Mn3Co4Al (Cmcm)

Mn3Co4Al was built from Mn3Co4Al (I4/mmm) by rearranging the Al and Mn atoms into a pattern of space group Cmcm.

How was it computed?
We optimised the atoms and lattice with plane-wave r2SCAN in VASP, keeping the symmetry. For comparison we relaxed it with PBEsol (VASP) and the machine-learned potential PET-OMat-S.

Computing times, on virtual CPUs of a shared Intel Xeon server
Method | k-points | One run
r2SCAN (VASP) | 7×6×7 | not given
PBEsol (VASP) | 7×6×7 | not given
PET-OMat-S | n/a | under 1 s on 1 CPU
PBEsol+DMFT (w2dynamics) | 6×6×6 | 14 min on 16 CPUs
One run is the wall time to compute the 16-atom cell from scratch, at fixed geometry with those k-points, plus any analysis of its bands, orbitals and charges, which differs between methods. DMFT's k-points and times are for primitive cells, which can have fewer atoms, and one run covers its bands and all the iterations of its loop.

r2SCAN tends to overstate a metal's moments. The formation energy's elemental references include antiferromagnetic fcc Mn. The spins were started parallel, and another order may lie lower.

Where are the atoms?
The crystal is orthorhombic (Cmcm). Its primitive cell in POSCAR format:
Mn3Co4Al
1.0
4.0136 4.0136 0
4.0058 -4.0058 0
-2.0068 -2.0068 -5.6692
Al Mn Co
2 6 8
Direct
0.9988 0.5 0.9977
0.7512 0 0.5023
0.5019 0 0.0038
0.9979 0 0.9957
0.5008 0.5 0.0016
0.2481 0.5 0.4962
0.2492 0 0.4984
0.7521 0.5 0.5043
0.1314 0.75 0.75
0.6186 0.25 0.75
0.375 0.75 0.25
0.875 0.25 0.25
0.6186 0.75 0.75
0.1314 0.25 0.75
0.875 0.75 0.25
0.375 0.25 0.25

What is known of its stability?
At 0 K, PET-OMat-S finds no imaginary vibration at the zone centre.

What does the calculation predict?
Formation energy (eV/atom): r2SCAN gives −0.269, PBEsol gives −0.172, PET-OMat-S gives −0.209
Spin moment per atom (μB): r2SCAN gives 1.51, PBEsol gives 1.50
Volume per atom (Å³): r2SCAN gives 11.39, PBEsol gives 11.08, PET-OMat-S gives 11.47
Bulk modulus (GPa): PET-OMat-S gives 200

It has no band gap in r2SCAN, and the states at the Fermi level are mainly Co d and Mn d. Dynamical mean-field theory (PBEsol+DMFT in w2dynamics; U = 7.3 eV and J = 0.88 eV on Co d; U = 6 eV and J = 0.76 eV on Mn d) describes the paramagnet at 600 K. Such results depend on U and J. The paramagnet is a bad metal, in which d electrons of Mn scatter too strongly to form quasiparticles, so it has no mass enhancement. It has unscreened d moments of up to 3.2 μB.